Relaxed structures: InGaO3

In InGaO3 at 3 GPa, every In atom was replaced by Y or Bi. Each began in the structure of InGaO3, and the atoms and the lattice relaxed at 3 GPa within its symmetry.

YGaO3 (P63/mmc), at 3 GPa, relaxed in PBEsol (Quantum ESPRESSO):
{"group": "P6_3/mmc", "cell": {"a": 3.491, "c": 11.422}, "sites": [["Ga", "2d", "1/3", "2/3", 0.75], ["O", "2b", 0, 0, 0.25], ["O", "4f", "1/3", "2/3", 0.5862], ["Y", "2a", 0, 0, 0]]}
